Relaxed structures: VSn4S6Se4

In VSn4S6Se4, every Sn atom was replaced by Ti, Zr or W. Each began in the structure of VSn4S6Se4, and the atoms and the lattice relaxed within its symmetry.

VSn4S6Se4 (P3m1), spin-polarized, relaxed in rVV10:
{"group": "P3m1", "cell": {"a": 3.753, "c": 29.332}, "sites": [["S", "1b", "1/3", "2/3", 0.2488], ["S", "1b", "1/3", "2/3", 0.4454], ["S", "1b", "1/3", "2/3", 0.6436], ["S", "1b", "1/3", "2/3", 0.8515], ["S", "1c", "2/3", "1/3", 0.3441], ["S", "1c", "2/3", "1/3", 0.5422], ["Se", "1b", "1/3", "2/3", 0.0645], ["Se", "1c", "2/3", "1/3", 0.1593], ["Se", "1c", "2/3", "1/3", 0.7439], ["Se", "1c", "2/3", "1/3", 0.9508], ["Sn", "1a", 0, 0, 0.0075], ["Sn", "1a", 0, 0, 0.3947], ["Sn", "1a", 0, 0, 0.5927], ["Sn", "1a", 0, 0, 0.8003], ["V", "1a", 0, 0, 0.2105]]}

VTi4S6Se4 (P3m1), held on the lattice of VSn4S6Se4, spin-polarized, relaxed in rVV10:
{"group": "P3m1", "cell": {"a": 3.753, "c": 29.331}, "sites": [["S", "1b", "1/3", "2/3", 0.2479], ["S", "1b", "1/3", "2/3", 0.4424], ["S", "1b", "1/3", "2/3", 0.6394], ["S", "1b", "1/3", "2/3", 0.8438], ["S", "1c", "2/3", "1/3", 0.3539], ["S", "1c", "2/3", "1/3", 0.5509], ["Se", "1b", "1/3", "2/3", 0.0542], ["Se", "1c", "2/3", "1/3", 0.1575], ["Se", "1c", "2/3", "1/3", 0.7489], ["Se", "1c", "2/3", "1/3", 0.9528], ["Ti", "1a", 0, 0, 0.0034], ["Ti", "1a", 0, 0, 0.3982], ["Ti", "1a", 0, 0, 0.595], ["Ti", "1a", 0, 0, 0.8018], ["V", "1a", 0, 0, 0.2096]]}
